Ge2HfNbO6 (P4/mmm)

This crystal was modelled from Pb2HfTiO6 (Pmmm; itself made from PbTiO3 by substitution) by replacing Ti by Nb, then replacing Pb by Ge.

Method
VASP relaxed the cell in PBE, with PBE PAW potentials (O, Ge_d, Nb_sv, Hf_pv), a 520 eV cutoff, Gaussian smearing of 0.1 eV. A copy was also relaxed with the machine-learned potential MACE-MPA-0.

Computing times, on virtual CPUs of a shared server
Method | k-points | One run
PBE (VASP) | 9×9×4 | 3.1 min on 1 CPU
r2SCAN+rVV10 (VASP) | 9×9×4 | 4.1 min on 2 CPUs
MACE-MPA-0 | n/a | under 1 s on 1 CPU
One run is the wall time to compute the 10-atom cell from scratch, at fixed geometry with those k-points, plus any analysis of its bands, orbitals and charges, which differs between methods.

A machine-learned potential finds that this structure, once disturbed, distorts and gains at least 207 meV per atom. The density of states is a broadened average over interpolated bands, and can be 20% or more from the value at the Fermi level itself.

Structure
The crystal is tetragonal (P4/mmm). Its primitive cell in fractional coordinates:
a, b, c = 4.061, 4.061, 8.09 Å; α, β, γ = 90°, 90°, 90°
O 0.5 0.5 0.7439
O 0.5 0 0
O 0 0.5 0
O 0.5 0.5 0.2561
O 0.5 0 0.5
O 0 0.5 0.5
Nb 0.5 0.5 0.5
Hf 0.5 0.5 0
Ge 0 0 0.7633
Ge 0 0 0.2367

Properties
Property | PBE | MACE-MPA-0
Formation energy (eV/atom) | −1.964 | −2.078
Volume per atom (Å³) | 13.34 | 13.69
Density of states at E_F (states/eV per atom) | 0.36 | n/a

It has no band gap in PBE.

Stability
At 0 K, MACE-MPA-0 finds it unstable, with imaginary vibration at the zone centre (down to 295i cm⁻¹).